Computed properties of Li2GaAl3 (Pmmm)

This crystal was built from Cu2GaAl3 (Pmmm; itself made from Al2Cu by substitution) by replacing Cu by Li.

Structure relaxed by PBE in the program VASP. Relaxed separately: the machine-learned potential PET-OMat-S.

Computing times, on virtual CPUs of a shared server
Method | k-points | One run
PBE (VASP) | 13×9×5 | 2.2 min on 1 CPU
PET-OMat-S | n/a | under 1 s on 1 CPU
One run is the wall time to compute the 6-atom cell from scratch, at fixed geometry with those k-points, plus any analysis of its bands, orbitals and charges, which differs between methods.

A machine-learned potential finds that this structure, once disturbed, distorts and gains at least 113 meV per atom. The density of states is a broadened average over interpolated bands, and can be 20% or more from the value at the Fermi level itself.

Formation energy (eV/atom): PBE gives 0.097, PET-OMat-S gives 0.108
Volume per atom (Å³): PBE gives 17.77, PET-OMat-S gives 17.70
Bulk modulus (GPa): PET-OMat-S gives 45
Density of states at E_F (states/eV per atom): PBE gives 0.37

It has no band gap in PBE, and the states at the Fermi level are mainly Al p and Ga p.

At 0 K, PET-OMat-S finds a vibration that is very soft or unstable. In PBE it is unstable against its elements.

Orthorhombic, Pmmm (No. 47), with a = 2.867 Å, b = 4.280 Å, c = 8.687 Å
Al 1f (1/2, 1/2, 0), 2s (1/2, 0, 0.249)
Li 1a (0, 0, 0), 1c (0, 0, 1/2)
Ga 1h (1/2, 1/2, 1/2)